Relaxed structures: In2NP

The N and P atoms of In2NP were arranged in different patterns on the sites that they share. All patterns used one cell of 16 atoms with 8 of these sites, and the atoms and the lattice relaxed.

In2NP (P3m1), P3m1 order with 25% unlike pairs, relaxed in r2SCAN (VASP):
{"group": "P3m1", "cell": {"a": 3.853, "c": 12.647}, "sites": [["In", "1a", 0, 0, 0.0018], ["In", "1a", 0, 0, 0.5025], ["In", "1b", "1/3", "2/3", 0.2162], ["In", "1b", "1/3", "2/3", 0.7864], ["N", "1a", 0, 0, 0.1725], ["N", "1b", "1/3", "2/3", 0.9587], ["P", "1a", 0, 0, 0.7026], ["P", "1b", "1/3", "2/3", 0.4193]]}

In2NP (P3m1), P3m1 order with 25% unlike pairs, relaxed in PBEsol (Quantum ESPRESSO):
{"group": "P3m1", "cell": {"a": 3.822, "c": 12.638}, "sites": [["In", "1a", 0, 0, 0.2119], ["In", "1a", 0, 0, 0.7849], ["In", "1b", "1/3", "2/3", 0.4966], ["In", "1b", "1/3", "2/3", 0.9982], ["N", "1a", 0, 0, 0.0408], ["N", "1b", "1/3", "2/3", 0.8279], ["P", "1a", 0, 0, 0.5818], ["P", "1b", "1/3", "2/3", 0.2979]]}

In2NP (P3m1), P3m1 order with 50% unlike pairs, relaxed in r2SCAN (VASP):
{"group": "P3m1", "cell": {"a": 3.84, "c": 6.387}, "sites": [["In", "1a", 0, 0, 0.5293], ["In", "1c", "2/3", "1/3", 0.961], ["N", "1c", "2/3", "1/3", 0.6209], ["P", "1a", 0, 0, 0.1288]]}

In2NP (P3m1), P3m1 order with 50% unlike pairs, relaxed in PBEsol (Quantum ESPRESSO):
{"group": "P3m1", "cell": {"a": 3.81, "c": 6.378}, "sites": [["In", "1a", 0, 0, 0.5304], ["In", "1b", "1/3", "2/3", 0.9588], ["N", "1b", "1/3", "2/3", 0.6205], ["P", "1a", 0, 0, 0.1304]]}

In2NP (P3m1), P3m1 order with 38% unlike pairs, relaxed in r2SCAN (VASP):
{"group": "P3m1", "cell": {"a": 3.848, "c": 25.399}, "sites": [["In", "1a", 0, 0, 0.0139], ["In", "1a", 0, 0, 0.2648], ["In", "1a", 0, 0, 0.4789], ["In", "1a", 0, 0, 0.7629], ["In", "1b", "1/3", "2/3", 0.1224], ["In", "1b", "1/3", "2/3", 0.3721], ["In", "1b", "1/3", "2/3", 0.6215], ["In", "1b", "1/3", "2/3", 0.8716], ["N", "1a", 0, 0, 0.0995], ["N", "1a", 0, 0, 0.3507], ["N", "1a", 0, 0, 0.8484], ["N", "1b", "1/3", "2/3", 0.4571], ["P", "1a", 0, 0, 0.5799], ["P", "1b", "1/3", "2/3", 0.2231], ["P", "1b", "1/3", "2/3", 0.721], ["P", "1b", "1/3", "2/3", 0.9721]]}

In2NP (P3m1), P3m1 order with 38% unlike pairs, relaxed in PBEsol (Quantum ESPRESSO):
{"group": "P3m1", "cell": {"a": 3.816, "c": 25.382}, "sites": [["In", "1a", 0, 0, 0.0147], ["In", "1a", 0, 0, 0.2655], ["In", "1a", 0, 0, 0.4781], ["In", "1a", 0, 0, 0.7637], ["In", "1b", "1/3", "2/3", 0.1222], ["In", "1b", "1/3", "2/3", 0.3719], ["In", "1b", "1/3", "2/3", 0.6219], ["In", "1b", "1/3", "2/3", 0.8714], ["N", "1a", 0, 0, 0.0997], ["N", "1a", 0, 0, 0.3509], ["N", "1a", 0, 0, 0.8486], ["N", "1b", "1/3", "2/3", 0.4568], ["P", "1a", 0, 0, 0.5793], ["P", "1b", "1/3", "2/3", 0.2228], ["P", "1b", "1/3", "2/3", 0.7207], ["P", "1b", "1/3", "2/3", 0.9718]]}

In2NP (P3m1), P3m1 order with 12% unlike pairs, relaxed in r2SCAN (VASP):
{"group": "P3m1", "cell": {"a": 3.863, "c": 25.097}, "sites": [["In", "1a", 0, 0, 0.0359], ["In", "1a", 0, 0, 0.2508], ["In", "1a", 0, 0, 0.4639], ["In", "1a", 0, 0, 0.7511], ["In", "1b", "1/3", "2/3", 0.1442], ["In", "1b", "1/3", "2/3", 0.3568], ["In", "1b", "1/3", "2/3", 0.6083], ["In", "1b", "1/3", "2/3", 0.8935], ["N", "1a", 0, 0, 0.1229], ["N", "1a", 0, 0, 0.3372], ["N", "1b", "1/3", "2/3", 0.2305], ["N", "1b", "1/3", "2/3", 0.4431], ["P", "1a", 0, 0, 0.5667], ["P", "1a", 0, 0, 0.8518], ["P", "1b", "1/3", "2/3", 0.7093], ["P", "1b", "1/3", "2/3", 0.9941]]}

In2NP (P3m1), P3m1 order with 12% unlike pairs, relaxed in PBEsol (Quantum ESPRESSO):
{"group": "P3m1", "cell": {"a": 3.83, "c": 25.081}, "sites": [["In", "1a", 0, 0, 0.0374], ["In", "1a", 0, 0, 0.251], ["In", "1a", 0, 0, 0.4621], ["In", "1a", 0, 0, 0.7515], ["In", "1b", "1/3", "2/3", 0.1449], ["In", "1b", "1/3", "2/3", 0.3561], ["In", "1b", "1/3", "2/3", 0.6083], ["In", "1b", "1/3", "2/3", 0.8944], ["N", "1a", 0, 0, 0.1234], ["N", "1a", 0, 0, 0.3375], ["N", "1b", "1/3", "2/3", 0.2311], ["N", "1b", "1/3", "2/3", 0.4425], ["P", "1a", 0, 0, 0.5655], ["P", "1a", 0, 0, 0.8515], ["P", "1b", "1/3", "2/3", 0.7087], ["P", "1b", "1/3", "2/3", 0.9941]]}
